Relaxed structures: GeO2

Biaxial strain was applied to GeO2 in the (010) plane. Positive strain is tensile. The atoms and the rest of the lattice relaxed, so that the only stress is the imposed one.

GeO2 (Pbcn), relaxed in HSE06 (VASP):
{"group": "Pbcn", "cell": {"a": 4.307, "b": 5.316, "c": 4.761}, "sites": [["Ge", "4c", 0, 0.1583, 0.75], ["O", "8d", 0.2311, 0.1138, 0.0796]]}

GeO2 (Pbcn), relaxed in PBEsol+D3(BJ) (GPAW):
{"group": "Pbcn", "cell": {"a": 4.315, "b": 5.335, "c": 4.79}, "sites": [["Ge", "4c", 0, 0.1579, 0.75], ["O", "8d", 0.2337, 0.1109, 0.0787]]}

GeO2 (Pbcn), relaxed in MS-B86bl (VASP):
{"group": "Pbcn", "cell": {"a": 4.348, "b": 5.387, "c": 4.791}, "sites": [["Ge", "4c", 0, 0.1606, 0.75], ["O", "8d", 0.2312, 0.1131, 0.078]]}

GeO2 (Pbcn), relaxed in LDA (SIESTA):
{"group": "Pbcn", "cell": {"a": 4.317, "b": 5.333, "c": 4.79}, "sites": [["Ge", "4c", 0, 0.1621, 0.75], ["O", "8d", 0.2351, 0.108, 0.077]]}

GeO2 (Pbcn), -1% biaxial strain in the (010) plane, relaxed in HSE06 (VASP):
{"group": "Pbcn", "cell": {"a": 4.264, "b": 5.359, "c": 4.713}, "sites": [["Ge", "4c", 0, 0.1584, 0.75], ["O", "8d", 0.2325, 0.1135, 0.0795]]}

GeO2 (Pbcn), -1% biaxial strain in the (010) plane, relaxed in PBEsol (VASP):
{"group": "Pbcn", "cell": {"a": 4.283, "b": 5.39, "c": 4.744}, "sites": [["Ge", "4c", 0, 0.1587, 0.75], ["O", "8d", 0.2339, 0.1117, 0.0788]]}

GeO2 (Pbcn), -1% biaxial strain in the (010) plane, relaxed in r2SCAN (VASP):
{"group": "Pbcn", "cell": {"a": 4.275, "b": 5.375, "c": 4.732}, "sites": [["Ge", "4c", 0, 0.1581, 0.75], ["O", "8d", 0.2333, 0.1128, 0.0795]]}

GeO2 (Pbcn), -1% biaxial strain in the (010) plane, relaxed in MS-B86bl (VASP):
{"group": "Pbcn", "cell": {"a": 4.305, "b": 5.424, "c": 4.743}, "sites": [["Ge", "4c", 0, 0.1604, 0.75], ["O", "8d", 0.2325, 0.1129, 0.0779]]}

GeO2 (Pbcn), -1% biaxial strain in the (010) plane, relaxed in LDA (SIESTA):
{"group": "Pbcn", "cell": {"a": 4.274, "b": 5.377, "c": 4.742}, "sites": [["Ge", "4c", 0, 0.1619, 0.75], ["O", "8d", 0.2364, 0.1079, 0.0771]]}

GeO2 (Pbcn), -2% biaxial strain in the (010) plane, relaxed in HSE06 (VASP):
{"group": "Pbcn", "cell": {"a": 4.221, "b": 5.406, "c": 4.666}, "sites": [["Ge", "4c", 0, 0.1584, 0.75], ["O", "8d", 0.2339, 0.1132, 0.0796]]}

GeO2 (Pbcn), -2% biaxial strain in the (010) plane, relaxed in PBEsol (VASP):
{"group": "Pbcn", "cell": {"a": 4.239, "b": 5.437, "c": 4.696}, "sites": [["Ge", "4c", 0, 0.1587, 0.75], ["O", "8d", 0.2353, 0.1115, 0.0789]]}

GeO2 (Pbcn), -2% biaxial strain in the (010) plane, relaxed in r2SCAN (VASP):
{"group": "Pbcn", "cell": {"a": 4.231, "b": 5.419, "c": 4.684}, "sites": [["Ge", "4c", 0, 0.1581, 0.75], ["O", "8d", 0.2346, 0.1126, 0.0796]]}

GeO2 (Pbcn), -2% biaxial strain in the (010) plane, relaxed in MS-B86bl (VASP):
{"group": "Pbcn", "cell": {"a": 4.262, "b": 5.467, "c": 4.695}, "sites": [["Ge", "4c", 0, 0.1598, 0.75], ["O", "8d", 0.234, 0.1129, 0.0777]]}

GeO2 (Pbcn), -2% biaxial strain in the (010) plane, relaxed in LDA (SIESTA):
{"group": "Pbcn", "cell": {"a": 4.231, "b": 5.426, "c": 4.694}, "sites": [["Ge", "4c", 0, 0.1617, 0.75], ["O", "8d", 0.2378, 0.1079, 0.0774]]}

GeO2 (Pbcn), -3% biaxial strain in the (010) plane, relaxed in HSE06 (VASP):
{"group": "Pbcn", "cell": {"a": 4.178, "b": 5.456, "c": 4.618}, "sites": [["Ge", "4c", 0, 0.1584, 0.75], ["O", "8d", 0.2353, 0.113, 0.0797]]}

GeO2 (Pbcn), -3% biaxial strain in the (010) plane, relaxed in PBEsol (VASP):
{"group": "Pbcn", "cell": {"a": 4.196, "b": 5.488, "c": 4.648}, "sites": [["Ge", "4c", 0, 0.1586, 0.75], ["O", "8d", 0.2368, 0.1114, 0.0791]]}

GeO2 (Pbcn), -3% biaxial strain in the (010) plane, relaxed in r2SCAN (VASP):
{"group": "Pbcn", "cell": {"a": 4.188, "b": 5.47, "c": 4.636}, "sites": [["Ge", "4c", 0, 0.1578, 0.75], ["O", "8d", 0.2361, 0.1124, 0.0798]]}

GeO2 (Pbcn), -3% biaxial strain in the (010) plane, relaxed in PBEsol+D3(BJ) (GPAW):
{"group": "Pbcn", "cell": {"a": 4.186, "b": 5.479, "c": 4.646}, "sites": [["Ge", "4c", 0, 0.1572, 0.75], ["O", "8d", 0.2381, 0.1102, 0.0798]]}

GeO2 (Pbcn), -3% biaxial strain in the (010) plane, relaxed in MS-B86bl (VASP):
{"group": "Pbcn", "cell": {"a": 4.218, "b": 5.515, "c": 4.647}, "sites": [["Ge", "4c", 0, 0.1587, 0.75], ["O", "8d", 0.2355, 0.113, 0.0779]]}

GeO2 (Pbcn), -3% biaxial strain in the (010) plane, relaxed in LDA (SIESTA):
{"group": "Pbcn", "cell": {"a": 4.188, "b": 5.48, "c": 4.646}, "sites": [["Ge", "4c", 0, 0.1614, 0.75], ["O", "8d", 0.2391, 0.1079, 0.0777]]}

GeO2 (Pbcn), -3% biaxial strain in the (010) plane, other dimensions held, relaxed in HSE06 (VASP):
{"group": "Pbcn", "cell": {"a": 4.178, "b": 5.316, "c": 4.618}, "sites": [["Ge", "4c", 0, 0.159, 0.75], ["O", "8d", 0.2355, 0.1117, 0.0797]]}

GeO2 (Pbcn), -3% biaxial strain in the (010) plane, other dimensions held, relaxed in PBEsol (VASP):
{"group": "Pbcn", "cell": {"a": 4.196, "b": 5.346, "c": 4.648}, "sites": [["Ge", "4c", 0, 0.1594, 0.75], ["O", "8d", 0.2369, 0.1101, 0.079]]}

GeO2 (Pbcn), -3% biaxial strain in the (010) plane, other dimensions held, relaxed in r2SCAN (VASP):
{"group": "Pbcn", "cell": {"a": 4.188, "b": 5.332, "c": 4.636}, "sites": [["Ge", "4c", 0, 0.1584, 0.75], ["O", "8d", 0.2362, 0.1113, 0.0797]]}

GeO2 (Pbcn), -3% biaxial strain in the (010) plane, other dimensions held, relaxed in MS-B86bl (VASP):
{"group": "Pbcn", "cell": {"a": 4.218, "b": 5.387, "c": 4.647}, "sites": [["Ge", "4c", 0, 0.1597, 0.75], ["O", "8d", 0.2355, 0.112, 0.0784]]}

GeO2 (Pbcn), -3% biaxial strain in the (010) plane, other dimensions held, relaxed in LDA (SIESTA):
{"group": "Pbcn", "cell": {"a": 4.188, "b": 5.333, "c": 4.646}, "sites": [["Ge", "4c", 0, 0.1625, 0.75], ["O", "8d", 0.2393, 0.1064, 0.0772]]}
